Relaxed structures from a DFT study of C on Y's site in YOF (R-3m)

They can include metastable forms and reference structures, such as a clean host or a free molecule. Learned potentials proposed many of the starting structures, and made any amorphous part.

A periodic cell (CF44O44Y43, charge -3, atomic moments summing to 1.3 μB), relaxed in r2SCAN:
132
Lattice="-1.8981 -1.0959 12.5995 -11.3886 2.1917 -6.2998 3.7962 -10.9587 -6.2998" pbc="T T T"
O -7.646 -8.718 -10.847
O -5.453 -7.518 -8.649
O -7.587 -4.369 -8.608
Y -3.865 -8.799 -8.041
Y -5.711 -5.518 -8.02
F -1.891 -9.901 -6.978
F -9.469 -3.29 -6.964
F -3.734 -6.518 -6.9
F -7.582 -6.392 -6.893
F -9.392 1.001 -5.668
F -0.019 -8.764 -5.609
F -9.547 -5.485 -5.575
F -5.635 -5.476 -5.564
F -1.851 -5.464 -5.573
F -7.564 -2.218 -5.617
F -7.577 -8.785 -5.451
F -3.7 -8.685 -5.547
Y -5.71 -9.851 -4.573
Y -1.896 -9.87 -4.554
Y -7.59 -6.62 -4.608
Y -9.493 -3.301 -4.565
Y -5.68 -3.318 -4.57
Y -7.584 -0.038 -4.575
Y 1.89 -9.87 -4.539
Y -3.766 -6.583 -4.541
Y 0.027 -6.585 -4.53
O -5.661 -7.664 -3.978
O -1.86 -7.665 -3.961
O 1.919 -7.632 -4.033
O -7.587 -4.408 -4.023
O -3.765 -4.383 -3.982
O -9.475 -1.16 -4.035
O -5.647 -1.135 -4.032
O -10.353 0.904 -2.593
O 1.707 -9.768 -2.365
O -7.512 -0.063 -2.351
O -5.678 -9.872 -2.273
O -1.897 -9.874 -2.279
O -7.591 -6.596 -2.286
O -3.78 -6.585 -2.259
O 0.021 -6.587 -2.253
O -9.469 -3.298 -2.302
O -5.7 -3.32 -2.304
O -1.882 -3.293 -2.275
O -3.784 -0.011 -2.294
C -11.402 0.307 -2.18
Y -7.598 -4.408 -1.758
Y -5.671 -1.117 -1.753
Y -9.495 -7.676 -1.715
Y -5.693 -7.685 -1.721
Y -1.869 -7.69 -1.707
Y 1.943 -7.74 -1.726
Y -3.787 -4.396 -1.728
Y 0.022 -4.408 -1.713
Y -9.403 -1.092 -1.726
Y -1.881 -1.091 -1.736
F -7.581 -8.787 -0.688
F -3.791 -8.779 -0.668
F -5.694 -5.494 -0.685
F -1.895 -5.486 -0.671
F -9.5 -5.419 -0.732
F -7.583 -2.197 -0.692
F -3.838 -2.241 -0.731
F 0.007 -2.192 -0.705
F -0.046 -8.754 -0.62
F -9.083 0.887 -0.45
F -9.478 -7.515 0.606
F -2.017 -1.188 0.604
F -5.698 -7.683 0.699
F -1.926 -7.664 0.721
F -7.595 -4.37 0.651
F -3.801 -4.407 0.684
F -0.005 -4.394 0.668
F -9.512 -1.202 0.734
F -5.712 -1.128 0.668
F -0.075 -10.899 0.752
Y -9.484 -5.475 1.728
Y -5.718 -5.506 1.749
Y -7.595 -2.199 1.734
Y -3.803 -2.214 1.724
Y 0.025 -2.119 1.661
Y -7.635 -8.8 1.804
Y -3.825 -8.784 1.762
Y -0.02 -8.766 1.76
Y -1.905 -5.464 1.764
Y -11.377 -2.201 1.752
O -5.67 -9.928 2.259
O -1.932 -9.862 2.326
O 1.873 -9.854 2.308
O -3.807 -6.583 2.307
O -0.02 -6.562 2.31
O -7.61 -6.534 2.268
O -9.479 -3.294 2.311
O -5.717 -3.319 2.271
O -1.891 -3.291 2.281
O -3.84 -0.052 2.256
O -11.378 -0.028 2.319
O -7.59 -0.01 2.29
O -3.817 -8.777 4.033
O -0.018 -8.759 4.031
O -5.688 -5.481 4.017
O -1.917 -5.477 4.024
O -11.373 -2.206 4.031
O -7.57 -2.207 4.001
O -3.828 -2.232 3.96
Y -1.918 -9.866 4.582
Y -3.812 -6.586 4.579
Y -0.003 -6.548 4.569
Y -9.476 -3.315 4.566
Y -5.685 -3.305 4.556
Y -1.905 -3.239 4.572
Y -11.375 0.001 4.575
Y -7.574 -0.014 4.562
Y -3.742 -0.011 4.555
F -0.013 -10.961 5.599
F -1.901 -7.673 5.63
F -7.58 -4.38 5.628
F -3.785 -4.383 5.629
F 0.012 -4.388 5.591
F -9.432 -1.131 5.584
F -5.683 -1.132 5.621
F -2.205 -1.228 5.769
F -0.004 -6.545 6.977
F -1.861 -3.368 7.032
F -5.665 -3.319 6.985
F -7.558 -0.023 6.973
Y -5.676 -1.101 8.03
Y -1.863 -1.078 8.005
Y -3.766 -4.387 8.05
O -1.881 -5.501 8.634
O -3.78 -2.199 8.586
O -1.887 -1.095 10.31

A periodic cell (CF44O44Y43, charge -2, atomic moments summing to 0.7 μB), relaxed in r2SCAN:
132
Lattice="-1.8981 -1.0959 12.5995 -11.3886 2.1917 -6.2998 3.7962 -10.9587 -6.2998" pbc="T T T"
O -7.734 -8.724 -10.056
C -8.052 -7.653 -9.177
O -5.315 -7.537 -8.653
O -7.616 -4.334 -8.618
Y -3.786 -8.813 -8.006
Y -5.757 -5.558 -8.032
F -1.871 -9.902 -6.969
F -9.473 -3.303 -6.951
F -3.706 -6.538 -6.872
F -7.595 -6.304 -6.805
F -0.045 -8.759 -5.637
F -3.749 -8.745 -5.569
F -9.582 -5.464 -5.57
F -1.854 -5.453 -5.564
F -7.563 -2.212 -5.616
F -5.619 -5.473 -5.549
F -9.653 1.177 -5.505
F -7.588 -8.77 -5.429
Y 1.81 -9.81 -4.705
Y -5.725 -9.853 -4.602
Y -7.583 -6.612 -4.573
Y -5.686 -3.317 -4.557
Y -7.578 -0.028 -4.557
Y -1.921 -9.874 -4.542
Y -3.778 -6.575 -4.534
Y -0.017 -6.555 -4.528
Y -9.494 -3.297 -4.543
O -5.658 -7.664 -3.969
O -1.881 -7.683 -3.967
O 1.819 -7.657 -4.034
O -7.594 -4.393 -4.001
O -3.772 -4.381 -3.968
O -9.452 -1.109 -4.033
O -5.669 -1.122 -4.008
O 2.02 -10.02 -2.367
O -5.691 -9.873 -2.282
O -1.89 -9.893 -2.267
O -7.591 -6.584 -2.276
O -9.492 -3.304 -2.274
O -5.686 -3.308 -2.274
O -1.89 -3.297 -2.261
O -11.398 -0.3 -2.331
O -7.551 -0.044 -2.312
O -3.787 -0.014 -2.294
O -3.762 -6.586 -2.242
O 0.029 -6.591 -2.241
Y 2.006 -7.732 -1.759
Y -9.481 -7.67 -1.74
Y -5.69 -7.686 -1.717
Y -1.855 -7.695 -1.712
Y -7.599 -4.391 -1.73
Y -3.785 -4.399 -1.712
Y 0.022 -4.399 -1.684
Y -9.501 -1.072 -1.711
Y -5.689 -1.112 -1.737
Y -1.878 -1.11 -1.738
F 0.108 -8.854 -0.766
F -7.571 -8.771 -0.69
F -3.799 -8.777 -0.664
F -9.507 -5.506 -0.672
F -5.701 -5.499 -0.678
F -7.579 -2.202 -0.673
F -3.782 -2.19 -0.67
F 0.001 -2.206 -0.689
F -1.882 -5.481 -0.644
F -9.317 0.997 -0.61
F -0.036 -10.927 0.724
F -9.504 -7.744 0.653
F -5.714 -7.683 0.722
F -1.85 -7.706 0.669
F -7.612 -4.377 0.665
F -3.83 -4.399 0.682
F 0 -4.373 0.737
F -9.506 -1.143 0.721
F -5.705 -1.111 0.692
F -1.857 -1.065 0.689
Y -3.816 -8.791 1.741
Y 0.001 -8.766 1.749
Y -9.517 -5.512 1.745
Y -5.717 -5.493 1.747
Y -7.615 -2.201 1.738
Y -3.822 -2.205 1.732
Y -1.913 -5.479 1.764
Y -11.384 -2.208 1.766
Y -7.598 -8.74 1.858
Y -0.023 -2.214 1.858
O -5.652 -9.932 2.231
O -1.916 -9.87 2.3
O 1.877 -9.853 2.312
O -3.797 -6.593 2.285
O -0.026 -6.566 2.321
O -7.615 -6.525 2.254
O -9.488 -3.303 2.299
O -5.725 -3.302 2.29
O -1.964 -3.299 2.264
O -11.391 -0.034 2.333
O -7.598 -0.011 2.295
O -3.813 -0.005 2.282
O -3.794 -8.778 4.012
O -0.015 -8.766 4.012
O -5.711 -5.5 4.008
O -1.925 -5.487 4.031
O -7.603 -2.189 4.033
O -3.833 -2.224 3.973
O -11.373 -2.201 4.051
Y -1.916 -9.862 4.547
Y -3.83 -6.592 4.573
Y -0.017 -6.564 4.584
Y -9.491 -3.298 4.582
Y -5.709 -3.321 4.568
Y -1.893 -3.28 4.596
Y -3.747 -0.077 4.567
Y -11.397 0.006 4.596
Y -7.593 -0.003 4.568
F -0.031 -10.952 5.576
F -1.912 -7.677 5.625
F -7.594 -4.401 5.622
F -3.825 -4.394 5.636
F -5.65 -1.13 5.61
F -0.005 -4.467 5.697
F -2.087 -1.224 5.711
F -9.538 -1.064 5.666
F -0.017 -6.604 7.016
F -1.885 -3.357 7.029
F -5.692 -3.307 6.999
F -7.541 -0.042 6.957
Y -5.679 -1.11 8.036
Y -1.86 -1.086 8.004
Y -3.778 -4.387 8.06
O -3.782 -2.198 8.597
O -1.889 -5.485 8.658
O -1.896 -1.091 10.324

A periodic cell (CF44O44Y43, atomic moments summing to 0.7 μB), relaxed in r2SCAN:
132
Lattice="-1.8981 -1.0959 12.5995 -11.3886 2.1917 -6.2998 3.7962 -10.9587 -6.2998" pbc="T T T"
O -7.571 -8.8 -10.248
C -7.562 -8.265 -8.925
O -6.362 -7.618 -8.731
O -7.579 -4.326 -8.681
Y -3.756 -8.891 -7.969
Y -5.762 -5.453 -8.035
F -4.011 -6.73 -7.234
F -1.912 -9.899 -6.985
F -9.425 -3.299 -6.985
F -7.565 -6.147 -6.789
F -1.987 -5.576 -5.683
F -0.002 -8.825 -5.628
F -3.701 -8.713 -5.581
F -9.614 -5.459 -5.59
F -5.521 -5.46 -5.592
F -7.534 -2.197 -5.627
F -9.506 1.122 -5.598
F -7.574 -8.756 -5.465
Y 1.897 -9.835 -4.659
Y -5.719 -9.848 -4.622
Y -7.566 -6.614 -4.582
Y -9.465 -3.315 -4.552
Y -5.662 -3.315 -4.566
Y -7.578 -0.033 -4.563
Y -1.875 -9.875 -4.513
Y -3.765 -6.584 -4.527
Y 0.013 -6.592 -4.55
O -9.42 -1.13 -4.052
O -5.647 -7.662 -3.998
O -1.844 -7.698 -3.967
O 1.875 -7.702 -4.011
O -7.564 -4.402 -4.021
O -3.744 -4.382 -3.975
O -5.66 -1.118 -4.007
O 2.649 -9.78 -2.431
O -11.372 -0.302 -2.377
O -5.7 -9.866 -2.3
O -1.896 -9.908 -2.258
O -7.57 -6.595 -2.286
O -3.747 -6.594 -2.284
O 0.04 -6.575 -2.255
O -9.458 -3.305 -2.275
O -5.67 -3.314 -2.292
O -1.866 -3.288 -2.282
O -7.538 -0.051 -2.324
O -3.767 -0.014 -2.274
Y -9.472 -7.675 -1.772
Y -5.664 -7.683 -1.753
Y -1.854 -1.109 -1.75
Y -1.846 -7.696 -1.727
Y 2.004 -7.633 -1.718
Y -7.57 -4.404 -1.743
Y -3.763 -4.392 -1.725
Y 0.01 -4.396 -1.732
Y -9.494 -1.09 -1.724
Y -5.659 -1.136 -1.738
F 0.232 -8.92 -0.917
F -7.586 -8.77 -0.694
F -3.781 -8.774 -0.674
F -9.48 -5.515 -0.692
F -5.673 -5.509 -0.688
F -1.892 -5.492 -0.67
F -7.518 -2.197 -0.651
F -3.76 -2.206 -0.671
F 0.022 -2.205 -0.689
F -9.304 1.044 -0.647
F -1.794 -7.742 0.636
F -0.044 -10.91 0.719
F -9.475 -7.703 0.696
F -5.682 -7.711 0.67
F -7.588 -4.41 0.676
F -3.806 -4.404 0.685
F 0.022 -4.416 0.689
F -9.49 -1.119 0.685
F -5.6 -1.058 0.739
F -1.851 -1.067 0.702
Y -7.55 -8.739 1.628
Y -9.475 -5.466 1.704
Y -5.676 -5.485 1.727
Y -1.891 -5.491 1.745
Y -11.381 -2.21 1.724
Y -7.581 -2.182 1.726
Y -3.776 -2.206 1.742
Y -3.798 -8.796 1.759
Y 0.01 -8.766 1.769
Y 0.023 -2.295 1.786
O -1.916 -9.872 2.309
O 1.895 -9.851 2.293
O -7.549 -6.596 2.274
O -3.776 -6.622 2.267
O -0.01 -6.564 2.33
O -9.465 -3.274 2.269
O -5.697 -3.303 2.271
O -1.937 -3.319 2.252
O -11.376 -0.037 2.287
O -7.584 0.009 2.276
O -5.771 -9.818 2.391
O -3.671 0.054 2.419
O -3.786 -8.804 4.037
O 0.002 -8.774 4.01
O -5.685 -5.496 4.003
O -1.919 -5.5 4.017
O -11.389 -2.215 4
O -7.579 -2.184 4.011
O -3.831 -2.245 3.987
Y -11.388 -0.017 4.543
Y -1.888 -9.871 4.564
Y -3.799 -6.599 4.555
Y 0.002 -6.566 4.574
Y -9.479 -3.263 4.55
Y -5.7 -3.329 4.556
Y -1.862 -3.285 4.58
Y -3.828 -0.131 4.644
Y -7.614 0.007 4.553
F 0.033 -10.953 5.609
F -1.881 -7.688 5.639
F -7.607 -4.414 5.581
F -3.801 -4.421 5.639
F -9.502 -1.092 5.613
F -5.682 -1.117 5.636
F -2.05 -1.147 5.643
F -0.001 -4.47 5.673
F 0.027 -6.627 7.015
F -5.699 -3.313 6.97
F -1.877 -3.316 6.994
F -7.628 0.006 7.009
Y -3.783 -4.38 8.029
Y -1.846 -1.086 7.971
Y -5.68 -1.109 8.056
O -1.913 -5.515 8.569
O -3.783 -2.199 8.573
O -1.874 -1.098 10.288

A periodic cell (CF22O22Y21, charge +1), relaxed in r2SCAN:
66
Lattice="7.5924 -6.5752 0 -7.5924 -2.1917 6.2998 -1.8981 -7.6711 -6.2998" pbc="T T T"
F 0.121 -8.933 -5.641
O -1.906 -7.612 -4.772
Y 3.809 -13.203 -4.695
Y -1.882 -9.787 -4.63
Y 1.902 -9.898 -4.512
O 3.818 -11.139 -3.927
O 1.803 -7.659 -3.894
O 2.016 -14.182 -3.836
O -0.068 -10.893 -3.792
O -1.953 -8.871 -2.376
O 2.04 -9.942 -2.306
O 5.683 -9.817 -2.307
C -1.936 -7.581 -2.303
O -3.076 -6.914 -2.282
O -0.805 -6.921 -2.319
O 0.049 -13.195 -2.18
O 3.804 -6.638 -2.239
Y -3.916 -10.972 -1.677
Y 3.941 -11.013 -1.697
Y 1.962 -7.814 -1.667
Y 5.697 -7.648 -1.723
Y 0.215 -11.007 -1.622
Y -5.674 -7.807 -1.649
Y -0.078 -4.361 -1.637
F -1.882 -11.554 -1.025
F 1.625 -5.682 -0.99
F 2.17 -12.198 -0.858
F -5.646 -12.082 -0.678
F 3.744 -8.896 -0.672
F -7.552 -8.827 -0.667
F -0.068 -2.187 -0.677
F -4.037 -8.975 -0.525
F 0.278 -8.964 -0.532
F -1.859 -5.17 -0.477
F -1.815 -13.898 0.499
F 5.505 -7.752 0.637
F 0.046 -11.306 0.676
F -5.754 -7.613 0.73
F 3.613 -4.424 0.671
F 0.213 -4.318 0.725
F -3.788 -11.113 0.819
F -1.926 -7.631 0.838
F 2.043 -7.539 0.767
F -3.843 -4.402 0.837
Y -7.621 -8.789 1.644
Y -0.04 -8.701 1.727
Y -1.882 -12.066 1.801
Y -3.773 -8.771 1.758
Y 3.775 -8.795 1.763
Y -5.715 -5.522 1.849
Y -1.911 -5.498 1.785
Y 1.914 -5.452 1.887
O -1.864 -9.876 2.277
O 1.807 -9.872 2.286
O 0.029 -6.522 2.319
O -3.834 -6.607 2.373
O -1.793 -3.24 2.403
O -7.601 -6.728 2.479
O -0.035 -8.72 4.026
O -3.879 -2.254 3.974
O -5.734 -5.471 4.084
O -1.928 -5.497 4.056
Y -3.841 -6.603 4.588
Y -0.015 -6.56 4.564
Y -5.765 -3.296 4.573
F -1.933 -7.633 5.635

A periodic cell (CF22O22Y21, charge -1), relaxed in r2SCAN:
66
Lattice="7.5924 -6.5752 0 -7.5924 -2.1917 6.2998 -1.8981 -7.6711 -6.2998" pbc="T T T"
F -0.099 -8.723 -5.607
Y 1.943 -9.848 -4.576
Y 3.763 -13.135 -4.511
Y -1.876 -9.954 -4.472
O 3.822 -10.945 -4.083
O 0.116 -10.951 -4.02
O 1.889 -7.636 -4.019
O -1.713 -7.616 -3.708
O -1.88 -10.245 -2.363
C -1.363 -7.424 -2.389
O -0.194 -6.73 -2.385
O -4.015 -6.43 -2.387
O 0.021 -13.165 -2.292
O 1.993 -9.847 -2.323
O 5.688 -9.834 -2.323
Y -5.624 -7.681 -1.756
Y -3.793 -10.952 -1.736
Y 0.038 -10.959 -1.722
Y 3.826 -11.003 -1.726
Y 1.933 -7.732 -1.719
Y 5.704 -7.647 -1.744
Y -0.057 -4.34 -1.702
F 1.775 -5.534 -0.839
F -7.559 -8.765 -0.716
F -0.032 -2.232 -0.714
F -1.912 -12.21 -0.586
F -5.735 -12.06 -0.644
F 1.861 -12.017 -0.63
F -3.98 -8.875 -0.625
F 0.257 -8.919 -0.593
F 3.853 -8.704 -0.637
F -1.852 -5.222 -0.577
F 3.778 -4.459 0.65
F -1.879 -14.434 0.722
F -3.767 -10.974 0.699
F -0.047 -11.031 0.736
F -5.711 -7.609 0.675
F 1.93 -7.598 0.677
F -3.869 -4.383 0.689
F 0.112 -4.348 0.746
F 5.901 -7.575 0.786
F -1.901 -7.656 0.859
Y -7.484 -8.723 1.573
Y -1.896 -12.056 1.733
Y 3.781 -8.79 1.733
Y -3.743 -8.744 1.674
Y -0.038 -8.736 1.68
Y -5.719 -5.455 1.741
Y -1.918 -5.508 1.705
Y 1.92 -5.488 1.772
O -1.941 -3.303 2.227
O -1.895 -9.874 2.302
O 1.859 -9.845 2.271
O -7.591 -6.64 2.341
O -3.847 -6.56 2.3
O 0.017 -6.553 2.303
O 3.799 -6.625 2.257
O -3.797 -8.779 3.999
O -0.004 -8.755 4.01
O -5.724 -5.456 4.018
O -1.934 -5.489 4.002
O -3.826 -2.235 3.971
Y -3.818 -6.582 4.545
Y -0.018 -6.558 4.544
Y -5.712 -3.282 4.54
F -1.92 -7.663 5.586

A periodic cell (CF22O22Y21, charge +1), relaxed in HSE06:
66
Lattice="7.5924 -6.5752 0 -7.5924 -2.1917 6.2998 -1.8981 -7.6711 -6.2998" pbc="T T T"
F -0.105 -8.713 -5.532
Y 3.675 -13.111 -4.751
Y -1.88 -9.997 -4.473
Y 1.897 -9.81 -4.509
O 0.118 -10.957 -3.96
O 3.741 -11.047 -4.012
O -1.945 -7.662 -3.885
O 1.794 -7.592 -3.872
O 2.032 -14.174 -3.823
C -1.932 -6.959 -2.779
O 5.663 -9.796 -2.366
O -0.789 -6.583 -2.366
O -1.874 -10.151 -2.343
O -5.738 -9.916 -2.296
O 1.999 -9.86 -2.268
O -3.063 -6.566 -2.35
O -0.009 -13.165 -2.205
Y 5.734 -7.637 -1.774
Y -3.776 -10.955 -1.717
Y 0.019 -10.919 -1.703
Y 3.88 -10.901 -1.685
Y -0.086 -4.278 -1.676
Y -5.732 -7.789 -1.644
Y 2.035 -7.765 -1.645
F 1.606 -5.639 -1.068
F 2.201 -12.241 -0.918
F -7.556 -8.783 -0.662
F 3.862 -8.769 -0.662
F -0.048 -2.205 -0.694
F -5.746 -12.076 -0.587
F -1.99 -12.141 -0.581
F -3.978 -8.829 -0.622
F 0.255 -8.798 -0.585
F -1.877 -5.022 -0.463
F 0.068 -11.128 0.63
F 3.657 -4.571 0.583
F -1.886 -14.371 0.736
F -5.755 -7.621 0.728
F 5.744 -7.608 0.723
F 2.084 -7.508 0.747
F -3.95 -4.339 0.736
F -3.838 -10.951 0.81
F 0.205 -4.355 0.753
F -1.917 -7.627 0.872
Y -7.509 -8.711 1.625
Y -1.905 -12.062 1.727
Y -3.735 -8.737 1.715
Y -0.021 -8.7 1.705
Y -1.932 -5.505 1.746
Y 3.803 -8.781 1.788
Y -5.718 -5.444 1.793
Y 1.922 -5.47 1.886
O -1.84 -9.875 2.254
O 1.847 -9.815 2.303
O -3.857 -6.563 2.312
O 0.016 -6.537 2.33
O -1.931 -3.304 2.272
O -7.601 -6.634 2.375
O -3.737 -8.78 4.005
O -0.009 -8.721 4.028
O -1.955 -5.487 4.015
O -5.733 -5.43 4.02
Y -3.851 -6.56 4.527
Y -0.043 -6.534 4.555
Y -5.732 -3.286 4.557
F -1.914 -7.632 5.605

A periodic cell (CF22O22Y21, net moment 1 μB), relaxed in HSE06:
66
Lattice="7.5924 -6.5752 0 -7.5924 -2.1917 6.2998 -1.8981 -7.6711 -6.2998" pbc="T T T"
F -0.071 -8.74 -5.578
Y 3.765 -13.132 -4.664
Y -1.882 -9.979 -4.471
Y 1.896 -9.819 -4.53
O 3.738 -11.001 -4.059
O 0.119 -10.964 -3.98
O -1.904 -7.714 -3.921
O 1.801 -7.599 -3.89
O 2.032 -14.188 -3.823
C -1.9 -7.165 -2.621
O -1.873 -10.216 -2.353
O 5.661 -9.805 -2.369
O -3.064 -6.478 -2.444
O -0.704 -6.528 -2.417
O 1.991 -9.87 -2.286
O -0.008 -13.17 -2.22
Y 5.717 -7.649 -1.764
Y -3.779 -10.963 -1.724
Y 0.031 -10.933 -1.72
Y 3.893 -10.949 -1.728
Y 1.986 -7.769 -1.669
Y -0.107 -4.346 -1.713
Y -5.725 -7.796 -1.644
F 1.655 -5.624 -1.006
F 2.163 -12.231 -0.917
F -7.57 -8.785 -0.673
F 3.837 -8.77 -0.674
F -0.057 -2.224 -0.696
F -1.995 -12.156 -0.582
F -5.73 -12.094 -0.612
F -3.975 -8.826 -0.634
F 0.248 -8.813 -0.585
F -1.887 -5.035 -0.46
F 0.064 -11.107 0.616
F 3.684 -4.571 0.596
F -1.878 -14.34 0.722
F -5.761 -7.63 0.731
F 5.716 -7.632 0.713
F -3.958 -4.346 0.724
F -3.842 -10.931 0.776
F 2.065 -7.53 0.75
F 0.183 -4.374 0.761
F -1.919 -7.634 0.868
Y -1.908 -12.058 1.72
Y -7.578 -8.728 1.684
Y -3.754 -8.735 1.714
Y -0.032 -8.712 1.707
Y -1.924 -5.513 1.745
Y 3.797 -8.785 1.781
Y -5.718 -5.455 1.791
Y 1.934 -5.473 1.863
O -1.857 -9.878 2.256
O 1.837 -9.825 2.302
O -7.597 -6.59 2.336
O -3.853 -6.565 2.314
O 0.024 -6.55 2.327
O -1.946 -3.31 2.269
O -3.755 -8.787 4.004
O -0.017 -8.74 4.027
O -5.731 -5.453 4.022
O -1.946 -5.498 4.011
O -3.848 -2.255 4.003
Y -3.844 -6.578 4.54
Y -0.039 -6.552 4.555
Y -5.743 -3.302 4.56
F -1.897 -7.646 5.62

A periodic cell (CF22O22Y21, charge -1), relaxed in HSE06:
66
Lattice="7.5924 -6.5752 0 -7.5924 -2.1917 6.2998 -1.8981 -7.6711 -6.2998" pbc="T T T"
F -0.27 -8.635 -5.418
Y 3.659 -13.116 -4.78
Y 1.942 -9.861 -4.532
Y -1.909 -9.97 -4.444
O 1.936 -14.211 -3.976
O 0.101 -10.952 -3.99
O 3.788 -11.049 -4.012
O -2.021 -7.499 -3.59
C -2.352 -6.584 -2.705
O 0.39 -6.442 -2.359
O 0.017 -13.176 -2.273
O -1.891 -10.208 -2.337
O 2.017 -9.875 -2.281
O 5.666 -9.805 -2.344
O -3.611 -6.709 -2.32
Y 5.715 -7.671 -1.788
Y -3.803 -10.956 -1.719
Y 3.912 -10.956 -1.719
Y 0.046 -10.936 -1.719
Y -5.713 -7.767 -1.703
Y 1.947 -7.689 -1.723
Y -0.073 -4.454 -1.747
F 2.037 -12.164 -0.816
F -7.545 -8.798 -0.718
F -0.017 -2.215 -0.715
F -1.888 -12.222 -0.591
F -5.847 -11.991 -0.612
F -4 -8.876 -0.611
F 0.191 -8.855 -0.628
F 3.915 -8.727 -0.618
F 1.964 -5.424 -0.582
F -1.89 -5.124 -0.452
F 0.039 -11.036 0.643
F 3.823 -4.355 0.65
F -1.893 -14.483 0.702
F -3.759 -11.065 0.675
F -5.761 -7.629 0.735
F 1.957 -7.629 0.734
F -3.952 -4.345 0.708
F -1.908 -7.64 0.848
F 5.864 -7.591 0.771
F 0.083 -4.333 0.814
Y -1.901 -12.085 1.731
Y -3.763 -8.757 1.689
Y -0.038 -8.729 1.668
Y 3.753 -8.8 1.757
Y -7.505 -8.723 1.848
Y -5.736 -5.468 1.755
Y -1.924 -5.506 1.755
Y 1.893 -5.459 1.775
O -5.623 -9.917 2.225
O -1.878 -9.892 2.252
O 1.833 -9.847 2.31
O -3.842 -6.557 2.297
O -7.639 -6.538 2.28
O 0.012 -6.548 2.32
O -1.976 -3.303 2.277
O -3.767 -8.765 3.979
O -0.03 -8.741 3.999
O -5.736 -5.48 3.989
O -1.946 -5.485 4.045
O -3.847 -2.225 3.968
Y -3.867 -6.581 4.523
Y -5.764 -3.296 4.549
Y 0.004 -6.566 4.557
F -1.949 -7.681 5.579

A periodic cell (CF22O22Y21, charge -2, net moment 1 μB), relaxed in HSE06:
66
Lattice="7.5924 -6.5752 0 -7.5924 -2.1917 6.2998 -1.8981 -7.6711 -6.2998" pbc="T T T"
F -0.196 -8.656 -5.481
Y 3.733 -13.101 -4.697
Y 1.916 -9.845 -4.542
Y -1.922 -9.896 -4.417
Y 0.008 -6.527 -4.401
O 1.944 -7.715 -4.052
O 3.753 -10.95 -4.043
O 0.073 -10.932 -3.996
O -2.025 -7.631 -3.708
C -2.361 -6.555 -2.866
O -3.674 -6.725 -2.365
O 0.027 -13.155 -2.277
O -1.896 -10.213 -2.318
O 1.987 -9.891 -2.281
O 5.672 -9.805 -2.326
O 0.394 -6.428 -2.326
Y 3.917 -11.017 -1.785
Y 5.702 -7.67 -1.765
Y -3.801 -10.951 -1.718
Y 0.037 -10.937 -1.717
Y -5.667 -7.739 -1.739
Y 1.942 -7.706 -1.721
Y -0.068 -4.44 -1.731
F 2.03 -12.153 -0.773
F -7.55 -8.782 -0.736
F -0.014 -2.189 -0.714
F -1.885 -12.195 -0.594
F -5.813 -12 -0.635
F -4.008 -8.874 -0.597
F 0.171 -8.855 -0.625
F 3.87 -8.75 -0.643
F 1.975 -5.408 -0.575
F -1.894 -5.172 -0.485
F -1.874 -14.401 0.672
F -3.762 -11.026 0.668
F 0.034 -11.025 0.656
F 1.931 -7.63 0.716
F 5.772 -7.625 0.718
F -3.922 -4.357 0.72
F 3.83 -4.35 0.669
F -5.773 -7.635 0.756
F 0.068 -4.32 0.794
F -1.915 -7.641 0.874
Y -1.915 -12.095 1.745
Y -3.786 -8.759 1.699
Y 3.761 -8.78 1.739
Y -0.042 -8.731 1.674
Y -1.919 -5.485 1.745
Y -5.729 -5.469 1.759
Y 1.907 -5.444 1.77
O -1.888 -9.888 2.266
O 1.836 -9.841 2.306
O -3.836 -6.556 2.311
O 3.801 -6.566 2.298
O -7.625 -6.517 2.298
O 0.018 -6.54 2.315
O -1.97 -3.288 2.279
O -3.771 -8.759 3.992
O -0.032 -8.736 3.994
O -5.721 -5.468 4.003
O -1.933 -5.48 4.034
O -3.838 -2.221 3.965
Y -3.849 -6.577 4.545
Y 0.018 -6.554 4.557
Y -5.751 -3.279 4.551
F -1.922 -7.663 5.584

A periodic cell (CF22O22Y21, charge -3, net moment 2 μB), relaxed in HSE06:
66
Lattice="7.5924 -6.5752 0 -7.5924 -2.1917 6.2998 -1.8981 -7.6711 -6.2998" pbc="T T T"
F 0.073 -8.864 -5.64
Y -1.895 -9.765 -4.612
Y 3.772 -13.145 -4.48
Y 1.901 -9.873 -4.526
O -1.964 -7.589 -4.52
Y -0.062 -6.567 -4.449
O 0.001 -10.993 -3.973
O 3.824 -10.941 -3.988
O 1.893 -7.702 -4.011
O -0.902 -8.94 -2.573
O 1.94 -9.896 -2.321
O 5.661 -9.796 -2.272
O -4.019 -6.458 -2.313
O 0.224 -6.401 -2.307
O 0.002 -13.148 -2.23
C -1.951 -9.537 -2.178
Y 3.813 -10.994 -1.717
Y -3.834 -10.898 -1.734
Y 0.07 -10.931 -1.697
Y -5.671 -7.664 -1.708
Y 1.813 -7.689 -1.726
Y 5.629 -7.642 -1.705
Y -0.05 -4.398 -1.685
F -1.926 -11.965 -0.757
F -5.672 -12.053 -0.702
F -7.614 -8.79 -0.651
F 3.709 -8.792 -0.666
F -0.049 -2.137 -0.666
F 1.837 -11.988 -0.582
F 1.937 -5.379 -0.576
F -1.924 -5.259 -0.567
F -4.134 -8.873 -0.503
F 0.345 -8.94 -0.429
F -1.886 -14.042 0.62
F 5.537 -7.721 0.646
F -3.789 -11.009 0.727
F 3.823 -4.353 0.735
F 0.016 -4.337 0.741
F -0.094 -11.012 0.774
F -5.813 -7.583 0.792
F 1.928 -7.566 0.76
F -3.88 -4.37 0.783
F -1.939 -7.633 0.89
Y -3.836 -8.733 1.75
Y -1.925 -5.464 1.744
Y -1.931 -12.022 1.777
Y 3.748 -8.756 1.754
Y -0.079 -8.713 1.756
Y -5.779 -5.459 1.806
Y 1.892 -5.46 1.799
O -1.953 -9.823 2.343
O 1.811 -9.832 2.325
O 3.759 -6.595 2.326
O -0.005 -6.53 2.342
O -1.922 -3.263 2.304
O -7.667 -6.519 2.361
O -3.864 -6.541 2.352
O -3.848 -8.745 4.048
O -0.055 -8.725 4.04
O -1.927 -5.471 4.017
O -3.864 -2.212 3.984
O -5.733 -5.431 4.058
Y -3.837 -6.554 4.589
Y -0.018 -6.526 4.609
Y -5.743 -3.242 4.584
F -1.934 -7.637 5.627
